TiRu3RhAl3 (P4mm)

The starting structure is that of RuAl (Pm-3m), with 1/4 of the Al replaced by Ti and 1/4 of the Ru replaced by Rh in one ordered arrangement.

Structure relaxed by r2SCAN in our DFT code. Also run on that structure: the hybrid HSE06 (our DFT code). Relaxed separately: PBEsol (our DFT code).

Computing times, on virtual CPUs of a shared AMD EPYC server
Method | k-points | One run
r2SCAN (our DFT code) | 12×12×3 | 63 s on 1 CPU
r2SCAN (VASP) | 12×12×3 | not given
PBEsol (our DFT code) | 12×12×3 | 36 s on 1 CPU
r2SCAN (our DFT code, second run) | 12×12×3 | 40 s on 1 CPU
r2SCAN-L (VASP) | 12×12×3 | not given
HSE06 (our DFT code) | 11×11×3 | 59 s on 6 CPUs
One run is the wall time to compute the 8-atom cell from scratch, at fixed geometry with those k-points, plus any analysis of its bands, orbitals and charges, which differs between methods.

HSE06 tends to make a metal's bands too wide and its moments too large, so a GGA is often nearer to measurement. The density of states is a broadened average over interpolated bands, and can be 20% or more from the value at the Fermi level itself.

data_TiRu3RhAl3
_symmetry_space_group_name_H-M 'P4mm'
_symmetry_Int_Tables_number 99
_cell_length_a 3.015
_cell_length_b 3.015
_cell_length_c 11.96
_cell_angle_alpha 90
_cell_angle_beta 90
_cell_angle_gamma 90
loop_
_atom_site_label
_atom_site_fract_x
_atom_site_fract_y
_atom_site_fract_z
Al1 0 0 0.0003
Al2 0 0 0.7578
Al3 0 0 0.2439
Ti1 0 0 0.4953
Ru1 0.5 0.5 0.875
Ru2 0.5 0.5 0.3751
Ru3 0.5 0.5 0.1249
Rh1 0.5 0.5 0.6279

Property | Method and value
Formation energy (eV/atom) | r2SCAN gives −0.861, PBEsol gives −0.773
Volume per atom (Å³) | r2SCAN gives 13.59, PBEsol gives 13.46
Bulk modulus (GPa) | PBEsol gives 220
Density of states at E_F (states/eV per atom) | r2SCAN gives 0.56, HSE06 gives 0.30, PBEsol gives 0.58

It has no band gap in r2SCAN, and the states at the Fermi level are mainly Ru d. It has none in HSE06 either. With 16×16×4 k-points in place of 12×12×3, r2SCAN gives a density of states at E_F of 0.51 states/eV per atom.

At 0 K, PBEsol finds no imaginary vibration at the zone centre, though the machine-learned potential SevenNet-0 finds it unstable, with imaginary vibration in a supercell of 32 atoms (down to 50i cm⁻¹).